Relaxed structures: Ga2PAs

The amount of S in Ga2PAs was varied, by putting it in place of one P atom (site 2 of 2) in cells of 32 and 16 atoms. In each cell the atoms and the lattice relaxed.

S substituting for P (site 2 of 2) in Ga2PAs (Cm), 12.5% S, relaxed in PBE (VASP):
32
Lattice="-5.9891 6.6247 0.003 1.9904 5.4102 -6.8064 -2.0009 -7.8378 -6.8249" pbc="T T T"
P -3.989 3.604 -12.36
Ga -4.004 1.233 -11.986
As -2.004 0.604 -10.673
Ga -3.993 4.768 -10.271
Ga -2.003 -1.825 -10.214
As -4.014 -2.439 -8.928
As -5.984 4.185 -8.922
As -1.993 4.18 -8.927
Ga -2.014 1.74 -8.453
Ga -3.992 8.368 -8.452
Ga -5.998 1.745 -8.449
P -2.007 -5.424 -7.213
P -4.004 1.184 -7.219
P -0.006 1.19 -7.232
P -1.996 7.824 -7.207
Ga -7.909 -1.151 -6.815
Ga -3.99 -1.171 -6.771
Ga -0.012 -1.168 -6.771
Ga -2.081 5.472 -6.81
P -2 -1.8 -5.566
P -4.012 4.82 -5.552
S -0.007 4.827 -5.552
Ga -1.988 -4.168 -5.167
Ga -4.005 2.445 -5.181
Ga -0.005 2.365 -5.153
As -5.988 1.808 -3.848
As -2.017 1.813 -3.846
As -3.988 8.436 -3.832
Ga -1.994 -0.647 -3.475
Ga -4 5.977 -3.461
As -5.998 5.4 -2.111
Ga -1.991 2.959 -1.641

S substituting for P (site 2 of 2) in Ga2PAs (Cm), 25% S, relaxed in PBE (VASP):
16
Lattice="2.0151 -6.6372 -0.0048 8.0557 -0.0014 -0.0088 -4.0356 1.2116 6.8239" pbc="T T T"
Ga 2.086 -6.588 0.017
Ga 5.972 -6.577 0.011
S 6.043 -0.601 1.239
P 2.017 -0.594 1.265
Ga 2.018 -2.972 1.631
Ga 6.035 -3.037 1.656
As 0.01 -3.597 2.958
As 4.015 -3.602 2.962
Ga 2.006 0.578 3.358
Ga 6.035 0.592 3.402
As 0.003 -0.013 4.706
As 4.015 -0.019 4.7
Ga -0.015 -2.462 5.183
Ga 4.029 -2.465 5.177
P -2.021 -3.02 6.414
P 2.008 -3.008 6.4
